Relaxed structures: Sc3Se2S2

Films of Sc3Se2S2 with (001) faces were cut to different thicknesses. Each has the bulk's composition, and bare surfaces. Indices refer to the conventional cell of the ordered crystal (C2/m). The in-plane lattice was held at the bulk's, and all atoms relaxed.

Sc3Se2S2 (C2/m), relaxed in PBEsol (VASP):
{"group": "C2/m", "cell": {"a": 12.177, "b": 3.673, "c": 6.473, "beta": 99.29}, "sites": [["S", "4i", 0.1266, 0.5, 0.8843], ["Sc", "2a", 0, 0, 0], ["Sc", "4i", 0.2472, 0, 0.7511], ["Se", "4i", 0.12, 0, 0.3781]]}

The (001) surface of Sc3Se2S2 (C2/m), 6.4 Å film, relaxed in r2SCAN (VASP):
7
Lattice="6.4539 -0.0008 0 -1.0768 3.5701 0 0 0 17.8255" pbc="T T F"
Se 3.227 2.921 6.485
Sc 2.292 0.691 7.447
S 0.058 1.965 8.063
Sc 4.364 3.264 8.913
S 3.292 0.993 9.762
Sc 1.058 2.267 10.379
Se 0.124 0.037 11.34

The (001) surface of Sc3Se2S2 (C2/m), 6.4 Å film, relaxed in PBEsol (VASP):
7
Lattice="6.3592 -0.0001 0 -1.0606 3.5164 0 0 0 17.8255" pbc="T T F"
Se 3.206 2.885 6.499
Sc 2.26 0.682 7.474
S 0.051 1.933 8.053
Sc 4.3 3.215 8.913
S 3.251 0.98 9.773
Sc 1.041 2.232 10.351
Se 0.095 0.029 11.326

The (001) surface of Sc3Se2S2 (C2/m), 12.8 Å film, relaxed in r2SCAN (VASP):
14
Lattice="6.4539 -0.0008 0 -1.0768 3.5701 0 0 0 24.2059" pbc="T T F"
Se 3.239 2.925 6.423
Sc 2.302 0.694 7.417
S 0.126 1.985 8.092
Sc 4.407 3.277 8.813
S 3.349 1.01 9.663
Sc 1.229 2.318 10.517
Se 0.068 0.021 11.263
Se 2.269 2.632 12.943
Sc 1.108 0.334 13.689
S 5.441 1.641 14.542
Sc 3.307 2.945 15.393
S 2.211 0.667 16.113
Sc 0.035 1.958 16.789
Se 4.474 3.297 17.783

The (001) surface of Sc3Se2S2 (C2/m), 12.8 Å film, relaxed in PBEsol (VASP):
14
Lattice="6.3592 -0.0001 0 -1.0606 3.5164 0 0 0 24.2059" pbc="T T F"
Se 3.211 2.887 6.488
Sc 2.266 0.684 7.496
S 0.109 1.951 8.131
Sc 4.337 3.226 8.869
S 3.298 0.995 9.728
Sc 1.188 2.276 10.534
Se 0.024 0.007 11.302
Se 2.279 2.606 12.904
Sc 1.115 0.336 13.672
S 5.364 1.618 14.478
Sc 3.265 2.903 15.337
S 2.193 0.662 16.075
Sc 0.036 1.929 16.71
Se 4.391 3.242 17.718

The (001) surface of Sc3Se2S2 (C2/m), 19.1 Å film, relaxed in r2SCAN (VASP):
21
Lattice="6.4539 -0.0008 0 -1.0768 3.5701 0 0 0 30.5862" pbc="T T F"
Se 3.248 2.927 6.349
Sc 2.311 0.697 7.341
S 0.133 1.988 8.02
Sc 4.413 3.278 8.741
S 3.358 1.013 9.593
Sc 1.232 2.319 10.439
Se 0.083 0.025 11.205
Se 2.279 2.635 12.868
Sc 1.121 0.338 13.658
S 5.513 1.663 14.575
Sc 3.35 2.958 15.293
S 2.264 0.683 16.012
Sc 0.202 2.008 16.928
Se 4.421 3.281 17.718
Se 1.24 2.321 19.382
Sc 0.091 0.028 20.148
S 4.419 1.333 20.993
Sc 2.288 2.637 21.845
S 1.19 0.359 22.566
Sc 5.466 1.649 23.246
Se 3.452 2.989 24.237

The (001) surface of Sc3Se2S2 (C2/m), 19.1 Å film, relaxed in PBEsol (VASP):
21
Lattice="6.3592 -0.0001 0 -1.0606 3.5164 0 0 0 30.5862" pbc="T T F"
Se 3.23 2.892 6.47
Sc 2.288 0.69 7.477
S 0.126 1.956 8.112
Sc 4.353 3.231 8.853
S 3.316 1 9.715
Sc 1.195 2.279 10.509
Se 0.043 0.013 11.297
Se 2.287 2.608 12.883
Sc 1.128 0.34 13.695
S 5.426 1.637 14.557
Sc 3.301 2.914 15.293
S 2.237 0.675 16.029
Sc 0.176 1.971 16.891
Se 4.316 3.22 17.703
Se 1.261 2.299 19.29
Sc 0.109 0.033 20.077
S 4.347 1.311 20.871
Sc 2.25 2.597 21.733
S 1.178 0.355 22.474
Sc 5.376 1.621 23.109
Se 3.373 2.936 24.116
